Relaxed structures: K3LaBr6

In K3LaBr6, one K atom in 12 (site 1 of 2) was replaced by Na or Sr. All runs used one cell of 40 atoms, in which the atoms and the lattice relaxed.

K3LaBr6 (R-3), relaxed in r2SCAN:
{"group": "R-3", "cell": {"a": 8.311, "c": 20.519}, "sites": [["Br", "18f", 0.0313, 0.2971, 0.5867], ["K", "3a", 0, 0, 0], ["K", "6c", 0, 0, 0.2902], ["La", "3b", 0, 0, 0.5]]}

K3LaBr6 (R-3), relaxed in r2SCAN+rVV10:
{"group": "R-3", "cell": {"a": 8.242, "c": 20.179}, "sites": [["Br", "18f", 0.0327, 0.3, 0.5872], ["K", "3a", 0, 0, 0], ["K", "6c", 0, 0, 0.2886], ["La", "3b", 0, 0, 0.5]]}

Na substituting for K (site 1 of 2) in K3LaBr6 (R-3), 1 in 12, relaxed in r2SCAN:
{"group": "R-3", "cell": {"a": 16.457, "c": 20.425}, "sites": [["Br", "18f", 0.0127, 0.8639, 0.413], ["Br", "18f", 0.0136, 0.3174, 0.7503], ["Br", "18f", 0.021, 0.8159, 0.7424], ["Br", "18f", 0.04, 0.1746, 0.9198], ["K", "6c", 0, 0, 0.2893], ["K", "9e", 0, 0.5, 0], ["K", "18f", 0.0083, 0.5082, 0.7115], ["La", "3b", 0, 0, 0.5], ["La", "9d", 0, 0.5, 0.5], ["Na", "3a", 0, 0, 0]]}

Na substituting for K (site 1 of 2) in K3LaBr6 (R-3), 1 in 12, relaxed in PBEsol:
{"group": "R-3", "cell": {"a": 16.333, "c": 20.177}, "sites": [["Br", "18f", 0.0122, 0.8644, 0.4126], ["Br", "18f", 0.0149, 0.3181, 0.7495], ["Br", "18f", 0.0218, 0.8164, 0.7421], ["Br", "18f", 0.0402, 0.1756, 0.92], ["K", "6c", 0, 0, 0.2895], ["K", "9e", 0, 0.5, 0], ["K", "18f", 0.0081, 0.5081, 0.7114], ["La", "3b", 0, 0, 0.5], ["La", "9d", 0, 0.5, 0.5], ["Na", "3a", 0, 0, 0]]}

Na substituting for K (site 1 of 2) in K3LaBr6 (R-3), 1 in 12, relaxed in r2SCAN+rVV10:
{"group": "R-3", "cell": {"a": 16.327, "c": 20.037}, "sites": [["Br", "18f", 0.0112, 0.3173, 0.7512], ["Br", "18f", 0.013, 0.863, 0.4124], ["Br", "18f", 0.0211, 0.8157, 0.7406], ["Br", "18f", 0.0405, 0.172, 0.9198], ["K", "6c", 0, 0, 0.2867], ["K", "9e", 0, 0.5, 0], ["K", "18f", 0.0096, 0.5102, 0.714], ["La", "3b", 0, 0, 0.5], ["La", "9d", 0, 0.5, 0.5], ["Na", "3a", 0, 0, 0]]}

Sr substituting for K (site 1 of 2) in K3LaBr6 (R-3), 1 in 12, spin-polarized, relaxed in r2SCAN:
{"group": "R-3", "cell": {"a": 16.545, "c": 20.624}, "sites": [["Br", "18f", 0.0135, 0.3647, 0.4128], ["Br", "18f", 0.0177, 0.8666, 0.4133], ["Br", "18f", 0.0189, 0.8169, 0.7444], ["Br", "18f", 0.0326, 0.1726, 0.9214], ["K", "6c", 0, 0, 0.2931], ["K", "9e", 0, 0.5, 0], ["K", "18f", 0.0019, 0.4986, 0.2892], ["La", "3b", 0, 0, 0.5], ["La", "9d", 0, 0.5, 0.5], ["Sr", "3a", 0, 0, 0]]}

Sr substituting for K (site 1 of 2) in K3LaBr6 (R-3), 1 in 12, spin-polarized, relaxed in PBEsol:
{"group": "R-3", "cell": {"a": 16.387, "c": 20.373}, "sites": [["Br", "18f", 0.0132, 0.3655, 0.4123], ["Br", "18f", 0.0166, 0.8668, 0.4131], ["Br", "18f", 0.0198, 0.8166, 0.7441], ["Br", "18f", 0.0345, 0.1734, 0.9213], ["K", "6c", 0, 0, 0.2923], ["K", "9e", 0, 0.5, 0], ["K", "18f", 0.0005, 0.4979, 0.2893], ["La", "3b", 0, 0, 0.5], ["La", "9d", 0, 0.5, 0.5], ["Sr", "3a", 0, 0, 0]]}

Sr substituting for K (site 1 of 2) in K3LaBr6 (R-3), 1 in 12, spin-polarized, relaxed in r2SCAN+rVV10:
{"group": "R-3", "cell": {"a": 16.398, "c": 20.381}, "sites": [["Br", "18f", 0.0137, 0.364, 0.4124], ["Br", "18f", 0.0174, 0.8165, 0.7446], ["Br", "18f", 0.0186, 0.8662, 0.4132], ["Br", "18f", 0.0314, 0.1721, 0.9209], ["K", "6c", 0, 0, 0.2921], ["K", "9e", 0, 0.5, 0], ["K", "18f", 0.0021, 0.4987, 0.2893], ["La", "3b", 0, 0, 0.5], ["La", "9d", 0, 0.5, 0.5], ["Sr", "3a", 0, 0, 0]]}
